Relaxed structures: LaAlO3

In LaAlO3, one Al atom in 8 was replaced by Ge or Sn. All runs used one cell of 40 atoms, in which the atoms and the lattice relaxed.

Ge substituting for Al in LaAlO3 (I4/mcm), 1 in 8, relaxed in PBE (VASP):
{"group": "I4/m", "cell": {"a": 7.601, "c": 15.533}, "sites": [["Al", "2b", 0, 0, 0.5], ["Al", "4c", 0, 0.5, 0], ["Al", "4d", 0, 0.5, 0.25], ["Al", "4e", 0, 0, 0.2504], ["Ge", "2a", 0, 0, 0], ["La", "16i", 0.2463, 0.2479, 0.3735], ["O", "4e", 0, 0, 0.1239], ["O", "4e", 0, 0, 0.375], ["O", "8g", 0, 0.5, 0.1245], ["O", "8h", 0.0321, 0.251, 0.5], ["O", "8h", 0.0368, 0.248, 0], ["O", "16i", 0.0285, 0.7505, 0.2497]]}

Sn substituting for Al in LaAlO3 (I4/mcm), 1 in 8, relaxed in PBE (VASP):
{"group": "I4/m", "cell": {"a": 7.654, "c": 15.687}, "sites": [["Al", "2b", 0, 0, 0.5], ["Al", "4c", 0, 0.5, 0], ["Al", "4d", 0, 0.5, 0.25], ["Al", "4e", 0, 0, 0.2507], ["La", "16i", 0.2429, 0.2452, 0.3719], ["O", "4e", 0, 0, 0.1302], ["O", "4e", 0, 0, 0.3751], ["O", "8g", 0, 0.5, 0.1254], ["O", "8h", 0.0439, 0.2491, 0.5], ["O", "8h", 0.0508, 0.2604, 0], ["O", "16i", 0.0296, 0.7502, 0.2514], ["Sn", "2a", 0, 0, 0]]}
